Relaxed structures: CaMg2MnSe4

In CaMg2MnSe4, one Se atom in 16 (next to 1 Ca, 4 Mg and 1 Mn) was replaced by P, As or Bi. All runs used one cell of 32 atoms, in which the atoms and the lattice relaxed.

CaMg2MnSe4 (Fmmm), spin-polarized, relaxed in r2SCAN+rVV10:
{"group": "Fmmm", "cell": {"a": 7.927, "b": 7.929, "c": 11.016}, "sites": [["Ca", "4a", 0, 0, 0], ["Mg", "8f", 0.25, 0.25, 0.25], ["Mn", "4b", 0, 0, 0.5], ["Se", "8e", 0.25, 0.25, 0], ["Se", "8i", 0, 0, 0.2621]]}

P substituting for Se (next to 1 Ca, 4 Mg and 1 Mn) in CaMg2MnSe4 (Fmmm), 1 in 16, spin-polarized, relaxed in r2SCAN:
{"group": "Imm2", "cell": {"a": 7.963, "b": 15.916, "c": 10.966}, "sites": [["Ca", "2a", 0, 0, 0.9999], ["Ca", "2b", 0, 0.5, 0.994], ["Ca", "4d", 0, 0.2492, 0.4993], ["Mg", "8e", 0.2399, 0.3809, 0.7488], ["Mg", "8e", 0.248, 0.3743, 0.2507], ["Mn", "2a", 0, 0, 0.5001], ["Mn", "2b", 0, 0.5, 0.508], ["Mn", "4d", 0, 0.2541, 0.0013], ["P", "2b", 0, 0.5, 0.7283], ["Se", "2a", 0, 0, 0.2629], ["Se", "2a", 0, 0, 0.7373], ["Se", "2b", 0, 0.5, 0.2674], ["Se", "4d", 0, 0.2473, 0.7642], ["Se", "4d", 0, 0.2481, 0.2368], ["Se", "8e", 0.2435, 0.3778, 0.4999], ["Se", "8e", 0.2488, 0.3751, 0.0004]]}

P substituting for Se (next to 1 Ca, 4 Mg and 1 Mn) in CaMg2MnSe4 (Fmmm), 1 in 16, spin-polarized, relaxed in PBEsol:
{"group": "Imm2", "cell": {"a": 7.881, "b": 15.749, "c": 10.845}, "sites": [["Ca", "2a", 0, 0, 0.0001], ["Ca", "2b", 0, 0.5, 0.9904], ["Ca", "4d", 0, 0.2493, 0.4995], ["Mg", "8e", 0.2399, 0.3804, 0.7488], ["Mg", "8e", 0.2474, 0.3746, 0.2507], ["Mn", "2a", 0, 0, 0.5002], ["Mn", "2b", 0, 0.5, 0.5094], ["Mn", "4d", 0, 0.2548, 0.0012], ["P", "2b", 0, 0.5, 0.7256], ["Se", "2a", 0, 0, 0.2654], ["Se", "2a", 0, 0, 0.7351], ["Se", "2b", 0, 0.5, 0.2704], ["Se", "4d", 0, 0.2467, 0.2347], ["Se", "4d", 0, 0.2475, 0.7665], ["Se", "8e", 0.2425, 0.3783, 0.4994], ["Se", "8e", 0.2488, 0.375, 0.001]]}

P substituting for Se (next to 1 Ca, 4 Mg and 1 Mn) in CaMg2MnSe4 (Fmmm), 1 in 16, spin-polarized, relaxed in r2SCAN+rVV10:
{"group": "Imm2", "cell": {"a": 7.928, "b": 15.845, "c": 10.932}, "sites": [["Ca", "2a", 0, 0, 0], ["Ca", "2b", 0, 0.5, 0.9935], ["Ca", "4d", 0, 0.2492, 0.4994], ["Mg", "8e", 0.2403, 0.3806, 0.749], ["Mg", "8e", 0.2481, 0.3743, 0.2505], ["Mn", "2a", 0, 0, 0.5001], ["Mn", "2b", 0, 0.5, 0.5081], ["Mn", "4d", 0, 0.2534, 0.0013], ["P", "2b", 0, 0.5, 0.7284], ["Se", "2a", 0, 0, 0.2628], ["Se", "2a", 0, 0, 0.7374], ["Se", "2b", 0, 0.5, 0.2672], ["Se", "4d", 0, 0.2474, 0.764], ["Se", "4d", 0, 0.2478, 0.237], ["Se", "8e", 0.2436, 0.3778, 0.4997], ["Se", "8e", 0.2488, 0.3751, 0.0006]]}

As substituting for Se (next to 1 Ca, 4 Mg and 1 Mn) in CaMg2MnSe4 (Fmmm), 1 in 16, spin-polarized, relaxed in r2SCAN:
{"group": "Imm2", "cell": {"a": 7.973, "b": 15.936, "c": 11.003}, "sites": [["As", "2b", 0, 0.5, 0.7302], ["Ca", "2a", 0, 0, 0.0002], ["Ca", "2b", 0, 0.5, 0.9975], ["Ca", "4d", 0, 0.2496, 0.4999], ["Mg", "8e", 0.2449, 0.3786, 0.7494], ["Mg", "8e", 0.2499, 0.1255, 0.7506], ["Mn", "2a", 0, 0, 0.5001], ["Mn", "2b", 0, 0.5, 0.5026], ["Mn", "4d", 0, 0.254, 0.0008], ["Se", "2a", 0, 0, 0.2632], ["Se", "2a", 0, 0, 0.7373], ["Se", "2b", 0, 0.5, 0.2652], ["Se", "4d", 0, 0.2472, 0.7641], ["Se", "4d", 0, 0.2477, 0.2367], ["Se", "8e", 0.2439, 0.3778, 0.4988], ["Se", "8e", 0.2491, 0.3748, 0.0013]]}

As substituting for Se (next to 1 Ca, 4 Mg and 1 Mn) in CaMg2MnSe4 (Fmmm), 1 in 16, spin-polarized, relaxed in PBEsol:
{"group": "Imm2", "cell": {"a": 7.894, "b": 15.776, "c": 10.878}, "sites": [["As", "2b", 0, 0.5, 0.273], ["Ca", "2a", 0, 0, 0.9995], ["Ca", "2b", 0, 0.5, 0.0057], ["Ca", "4d", 0, 0.2498, 0.4999], ["Mg", "8e", 0.2448, 0.3781, 0.2506], ["Mg", "8e", 0.2495, 0.3747, 0.7492], ["Mn", "2a", 0, 0, 0.4998], ["Mn", "2b", 0, 0.5, 0.4966], ["Mn", "4d", 0, 0.2551, 0.9993], ["Se", "2a", 0, 0, 0.265], ["Se", "2a", 0, 0, 0.7343], ["Se", "2b", 0, 0.5, 0.7321], ["Se", "4d", 0, 0.247, 0.7654], ["Se", "4d", 0, 0.2475, 0.2335], ["Se", "8e", 0.2429, 0.3783, 0.5015], ["Se", "8e", 0.2491, 0.3747, 0.9982]]}

As substituting for Se (next to 1 Ca, 4 Mg and 1 Mn) in CaMg2MnSe4 (Fmmm), 1 in 16, spin-polarized, relaxed in r2SCAN+rVV10:
{"group": "Imm2", "cell": {"a": 7.938, "b": 15.865, "c": 10.968}, "sites": [["As", "2b", 0, 0.5, 0.2699], ["Ca", "2a", 0, 0, 0.9997], ["Ca", "2b", 0, 0.5, 0.0031], ["Ca", "4d", 0, 0.2496, 0.5], ["Mg", "8e", 0.245, 0.3784, 0.2505], ["Mg", "8e", 0.25, 0.1255, 0.2495], ["Mn", "2a", 0, 0, 0.4999], ["Mn", "2b", 0, 0.5, 0.4974], ["Mn", "4d", 0, 0.2535, 0.9992], ["Se", "2a", 0, 0, 0.2626], ["Se", "2a", 0, 0, 0.7369], ["Se", "2b", 0, 0.5, 0.7349], ["Se", "4d", 0, 0.2473, 0.2361], ["Se", "4d", 0, 0.2476, 0.7629], ["Se", "8e", 0.2443, 0.3776, 0.5012], ["Se", "8e", 0.2489, 0.3747, 0.9986]]}

Bi substituting for Se (next to 1 Ca, 4 Mg and 1 Mn) in CaMg2MnSe4 (Fmmm), 1 in 16, spin-polarized, relaxed in r2SCAN:
{"group": "Imm2", "cell": {"a": 8.016, "b": 16.011, "c": 11.142}, "sites": [["Bi", "2b", 0, 0.5, 0.7327], ["Ca", "2a", 0, 0, 0.0015], ["Ca", "2b", 0, 0.5, 0.0078], ["Ca", "4d", 0, 0.251, 0.5019], ["Mg", "8e", 0.2409, 0.128, 0.2519], ["Mg", "8e", 0.2433, 0.1249, 0.7507], ["Mn", "2a", 0, 0, 0.4997], ["Mn", "2b", 0, 0.5, 0.4873], ["Mn", "4d", 0, 0.2535, 0.9991], ["Se", "2a", 0, 0, 0.2642], ["Se", "2a", 0, 0, 0.7368], ["Se", "2b", 0, 0.5, 0.2601], ["Se", "4d", 0, 0.2468, 0.7638], ["Se", "4d", 0, 0.2484, 0.2368], ["Se", "8e", 0.2461, 0.3772, 0.4954], ["Se", "8e", 0.2498, 0.374, 0.0036]]}

Bi substituting for Se (next to 1 Ca, 4 Mg and 1 Mn) in CaMg2MnSe4 (Fmmm), 1 in 16, spin-polarized, relaxed in PBEsol:
{"group": "Imm2", "cell": {"a": 7.939, "b": 15.855, "c": 10.998}, "sites": [["Bi", "2b", 0, 0.5, 0.7292], ["Ca", "2a", 0, 0, 0.0017], ["Ca", "2b", 0, 0.5, 0.0057], ["Ca", "4d", 0, 0.2511, 0.5023], ["Mg", "8e", 0.241, 0.1285, 0.2516], ["Mg", "8e", 0.2442, 0.1247, 0.751], ["Mn", "2a", 0, 0, 0.4996], ["Mn", "2b", 0, 0.5, 0.4881], ["Mn", "4d", 0, 0.2554, 0.9992], ["Se", "2a", 0, 0, 0.2667], ["Se", "2a", 0, 0, 0.7343], ["Se", "2b", 0, 0.5, 0.262], ["Se", "4d", 0, 0.2475, 0.7665], ["Se", "4d", 0, 0.2495, 0.2344], ["Se", "8e", 0.2442, 0.3782, 0.4958], ["Se", "8e", 0.2498, 0.3739, 0.0035]]}

Bi substituting for Se (next to 1 Ca, 4 Mg and 1 Mn) in CaMg2MnSe4 (Fmmm), 1 in 16, spin-polarized, relaxed in r2SCAN+rVV10:
{"group": "Imm2", "cell": {"a": 7.98, "b": 15.94, "c": 11.101}, "sites": [["Bi", "2b", 0, 0.5, 0.7326], ["Ca", "2a", 0, 0, 0.0016], ["Ca", "2b", 0, 0.5, 0.0071], ["Ca", "4d", 0, 0.2509, 0.502], ["Mg", "8e", 0.2411, 0.1282, 0.2519], ["Mg", "8e", 0.2438, 0.1249, 0.7506], ["Mn", "2a", 0, 0, 0.4997], ["Mn", "2b", 0, 0.5, 0.4875], ["Mn", "4d", 0, 0.2531, 0.9991], ["Se", "2a", 0, 0, 0.264], ["Se", "2a", 0, 0, 0.737], ["Se", "2b", 0, 0.5, 0.2599], ["Se", "4d", 0, 0.247, 0.7637], ["Se", "4d", 0, 0.249, 0.2371], ["Se", "8e", 0.2463, 0.3771, 0.4958], ["Se", "8e", 0.2498, 0.374, 0.0034]]}
